Relaxed structures: Ta2Mo2C3

Films of Ta2Mo2C3 with (001) faces were cut to different thicknesses. Each has the bulk's composition, and bare surfaces. Indices refer to the conventional cell of the ordered crystal (C2/m). The in-plane lattice was held at the bulk's, and all atoms relaxed.

Ta2Mo2C3 (C2/m), relaxed in r2SCAN:
{"group": "C2/m", "cell": {"a": 10.278, "b": 3.095, "c": 5.356, "beta": 101.72}, "sites": [["C", "2a", 0, 0, 0], ["C", "4i", 0.2488, 0.5, 0.2438], ["Mo", "4i", 0.1373, 0, 0.3681], ["Ta", "4i", 0.1225, 0.5, 0.8713]]}

Ta2Mo2C3 (C2/m), relaxed in PBEsol:
{"group": "C2/m", "cell": {"a": 10.228, "b": 3.082, "c": 5.319, "beta": 101.79}, "sites": [["C", "2a", 0, 0, 0], ["C", "4i", 0.2488, 0.5, 0.2459], ["Mo", "4i", 0.1366, 0, 0.3662], ["Ta", "4i", 0.1229, 0.5, 0.8709]]}

Ta2Mo2C3 (C2/m), relaxed in r2SCAN+SOC:
{"group": "C2/m", "cell": {"a": 10.274, "b": 3.094, "c": 5.356, "beta": 101.71}, "sites": [["C", "2a", 0, 0, 0], ["C", "4i", 0.2488, 0.5, 0.2438], ["Mo", "4i", 0.1373, 0, 0.3685], ["Ta", "4i", 0.1225, 0.5, 0.8713]]}

The (001) surface of Ta2Mo2C3 (C2/m), 5.2 Å film, relaxed in r2SCAN:
7
Lattice="5.3672 0.0009 0 -0.893 2.9637 0 0 0 16.8135" pbc="T T F"
Mo 1.968 0.593 6.696
C 2.803 2.461 6.983
Ta 4.552 1.372 7.676
C 1.045 0.315 8.407
Ta 2.013 2.223 9.138
C 3.761 1.133 9.83
Mo 0.123 0.037 10.118

The (001) surface of Ta2Mo2C3 (C2/m), 5.2 Å film, relaxed in PBEsol:
7
Lattice="5.3413 0 0 -0.8892 2.9509 0 0 0 16.8135" pbc="T T F"
Mo 1.962 0.591 6.697
C 2.789 2.45 6.987
Ta 4.535 1.366 7.69
C 1.04 0.313 8.407
Ta 1.998 2.211 9.124
C 3.744 1.128 9.827
Mo 0.119 0.036 10.117

The (001) surface of Ta2Mo2C3 (C2/m), 5.2 Å film, relaxed in r2SCAN+SOC:
7
Lattice="5.3647 0.0007 0 -0.8927 2.9626 0 0 0 16.8135" pbc="T T F"
Mo 1.967 0.593 6.695
C 2.803 2.46 6.982
Ta 4.549 1.371 7.677
C 1.045 0.315 8.407
Ta 2.013 2.222 9.137
C 3.759 1.133 9.831
Mo 0.123 0.037 10.118

The (001) surface of Ta2Mo2C3 (C2/m), 10.4 Å film, relaxed in r2SCAN:
14
Lattice="5.3672 0.0009 0 -0.893 2.9637 0 0 0 22.0207" pbc="T T F"
Mo 2.07 0.624 6.698
C 2.885 2.486 6.973
Ta 4.605 1.387 7.722
C 1.112 0.335 8.399
Ta 2.027 2.227 9.13
C 3.865 1.165 9.706
Mo 0.257 0.078 10.312
Mo 2.879 0.867 11.708
C 3.745 2.745 12.315
Ta 0.216 1.682 12.89
C 2.024 0.61 13.622
Ta 3.005 2.522 14.299
C 4.725 1.424 15.047
Mo 1.066 0.321 15.323

The (001) surface of Ta2Mo2C3 (C2/m), 10.4 Å film, relaxed in PBEsol:
14
Lattice="5.3413 0 0 -0.8892 2.9509 0 0 0 22.0207" pbc="T T F"
Mo 2.057 0.62 6.712
C 2.864 2.472 6.992
Ta 4.59 1.383 7.744
C 1.101 0.332 8.417
Ta 2.012 2.216 9.132
C 3.841 1.157 9.721
Mo 0.237 0.071 10.318
Mo 2.884 0.869 11.703
C 3.732 2.734 12.3
Ta 0.219 1.675 12.889
C 2.02 0.609 13.604
Ta 2.983 2.508 14.277
C 4.709 1.419 15.029
Mo 1.063 0.32 15.308

The (001) surface of Ta2Mo2C3 (C2/m), 10.4 Å film, relaxed in r2SCAN+SOC:
14
Lattice="5.3647 0.0007 0 -0.8927 2.9626 0 0 0 22.0207" pbc="T T F"
Mo 2.069 0.623 6.697
C 2.885 2.485 6.973
Ta 4.602 1.387 7.723
C 1.111 0.335 8.398
Ta 2.025 2.226 9.13
C 3.862 1.164 9.706
Mo 0.256 0.077 10.313
Mo 2.878 0.867 11.708
C 3.745 2.744 12.314
Ta 0.217 1.681 12.891
C 2.024 0.61 13.622
Ta 3.005 2.521 14.298
C 4.721 1.423 15.048
Mo 1.065 0.321 15.323

The (001) surface of Ta2Mo2C3 (C2/m), 15.6 Å film, relaxed in r2SCAN:
21
Lattice="5.3672 0.0009 0 -0.893 2.9637 0 0 0 27.2279" pbc="T T F"
Mo 2.103 0.634 6.705
C 2.918 2.496 6.977
Ta 4.639 1.398 7.721
C 1.144 0.345 8.402
Ta 2.055 2.236 9.132
C 3.896 1.174 9.698
Mo 0.275 0.083 10.311
Mo 3.015 0.908 11.718
C 3.822 2.768 12.326
Ta 0.302 1.707 12.91
C 2.091 0.63 13.614
Ta 2.986 2.516 14.318
C 4.834 1.457 14.902
Mo 1.167 0.352 15.51
Mo 3.906 1.177 16.917
C 0.285 0.086 17.53
Ta 1.233 1.988 18.096
C 3.037 0.915 18.826
Ta 4.017 2.827 19.507
C 0.37 1.728 20.251
Mo 2.079 0.626 20.523

The (001) surface of Ta2Mo2C3 (C2/m), 15.6 Å film, relaxed in PBEsol:
21
Lattice="5.3413 0 0 -0.8892 2.9509 0 0 0 27.2279" pbc="T T F"
Mo 2.078 0.626 6.73
C 2.886 2.479 7.004
Ta 4.611 1.389 7.757
C 1.12 0.337 8.435
Ta 2.029 2.221 9.143
C 3.858 1.162 9.724
Mo 0.238 0.072 10.33
Mo 3.006 0.906 11.726
C 3.803 2.755 12.327
Ta 0.299 1.7 12.922
C 2.08 0.627 13.614
Ta 2.973 2.505 14.306
C 4.81 1.449 14.901
Mo 1.155 0.348 15.502
Mo 3.922 1.182 16.898
C 0.303 0.091 17.504
Ta 1.243 1.984 18.085
C 3.041 0.916 18.793
Ta 4.002 2.815 19.471
C 0.386 1.726 20.223
Mo 2.083 0.628 20.498

The (001) surface of Ta2Mo2C3 (C2/m), 15.6 Å film, relaxed in r2SCAN+SOC:
21
Lattice="5.3647 0.0007 0 -0.8927 2.9626 0 0 0 27.2279" pbc="T T F"
Mo 2.102 0.633 6.705
C 2.918 2.495 6.976
Ta 4.636 1.397 7.722
C 1.143 0.344 8.403
Ta 2.054 2.235 9.132
C 3.893 1.173 9.698
Mo 0.275 0.083 10.312
Mo 3.013 0.908 11.718
C 3.82 2.767 12.327
Ta 0.302 1.707 12.91
C 2.09 0.63 13.614
Ta 2.985 2.515 14.318
C 4.831 1.456 14.901
Mo 1.167 0.352 15.51
Mo 3.905 1.177 16.916
C 0.286 0.086 17.53
Ta 1.233 1.987 18.096
C 3.036 0.915 18.825
Ta 4.016 2.826 19.506
C 0.368 1.727 20.252
Mo 2.077 0.626 20.523
